Relaxed structures: Pu

Films of Pu with (010) faces were cut to different thicknesses. Each has the bulk's composition, and bare surfaces. The in-plane lattice was held at the bulk's, and all atoms relaxed.

Pu (Fddd), relaxed in r2SCAN:
{"group": "Fddd", "origin": 2, "cell": {"a": 3.614, "b": 5.574, "c": 6.863}, "sites": [["Pu", "8a", 0.125, 0.125, 0.125]]}

The (010) surface of Pu (Fddd), 4.1 Å film, relaxed in r2SCAN:
3
Lattice="3.877 -0.0968 0 -1.604 3.2391 0 0 0 15.7581" pbc="T T F"
Pu 1.136 1.571 6.602
Pu -0.802 1.62 7.879
Pu 1.938 -0.048 9.157

The (010) surface of Pu (Fddd), 4.1 Å film, relaxed in PBEsol:
3
Lattice="3.9153 -0.0001 0 -1.5422 3.1143 0 0 0 15.7581" pbc="T T F"
Pu 1.187 1.557 6.598
Pu -0.771 1.557 7.879
Pu 1.958 0 9.16

The (010) surface of Pu (Fddd), 6.9 Å film, relaxed in r2SCAN:
5
Lattice="3.877 -0.0968 0 -1.604 3.2391 0 0 0 18.5161" pbc="T T F"
Pu 1.136 1.571 6.589
Pu -0.802 1.62 7.817
Pu 1.938 -0.048 9.258
Pu 0 0 10.699
Pu 1.136 1.571 11.927

The (010) surface of Pu (Fddd), 6.9 Å film, relaxed in PBEsol:
5
Lattice="3.9153 -0.0001 0 -1.5422 3.1143 0 0 0 18.5161" pbc="T T F"
Pu 1.187 1.557 6.6
Pu -0.771 1.557 7.84
Pu 1.958 0 9.258
Pu 0 0 10.677
Pu 1.187 1.557 11.916

The (010) surface of Pu (Fddd), 9.7 Å film, relaxed in r2SCAN:
7
Lattice="3.877 -0.0968 0 -1.604 3.2391 0 0 0 21.2742" pbc="T T F"
Pu 1.136 1.571 6.576
Pu -0.802 1.62 7.791
Pu 1.938 -0.048 9.254
Pu 0 0 10.637
Pu 1.136 1.571 12.02
Pu -0.802 1.62 13.484
Pu 1.938 -0.048 14.698

The (010) surface of Pu (Fddd), 9.7 Å film, relaxed in PBEsol:
7
Lattice="3.9153 -0.0001 0 -1.5422 3.1143 0 0 0 21.2742" pbc="T T F"
Pu 1.187 1.557 6.599
Pu -0.771 1.557 7.831
Pu 1.958 0 9.266
Pu 0 0 10.637
Pu 1.187 1.557 12.008
Pu -0.771 1.557 13.443
Pu 1.958 0 14.675

The (010) surface of Pu (Fddd), 12.4 Å film, relaxed in r2SCAN:
9
Lattice="3.877 -0.0968 0 -1.604 3.2391 0 0 0 24.0322" pbc="T T F"
Pu 1.136 1.571 6.565
Pu -0.802 1.62 7.78
Pu 1.938 -0.048 9.239
Pu 0 0 10.618
Pu 1.136 1.571 12.016
Pu -0.802 1.62 13.414
Pu 1.938 -0.048 14.793
Pu 0 0 16.252
Pu 1.136 1.571 17.467

The (010) surface of Pu (Fddd), 12.4 Å film, relaxed in PBEsol:
9
Lattice="3.9153 -0.0001 0 -1.5422 3.1143 0 0 0 24.0322" pbc="T T F"
Pu 1.187 1.557 6.601
Pu -0.771 1.557 7.832
Pu 1.958 0 9.268
Pu 0 0 10.631
Pu 1.187 1.557 12.016
Pu -0.771 1.557 13.401
Pu 1.958 0 14.765
Pu 0 0 16.2
Pu 1.187 1.557 17.431
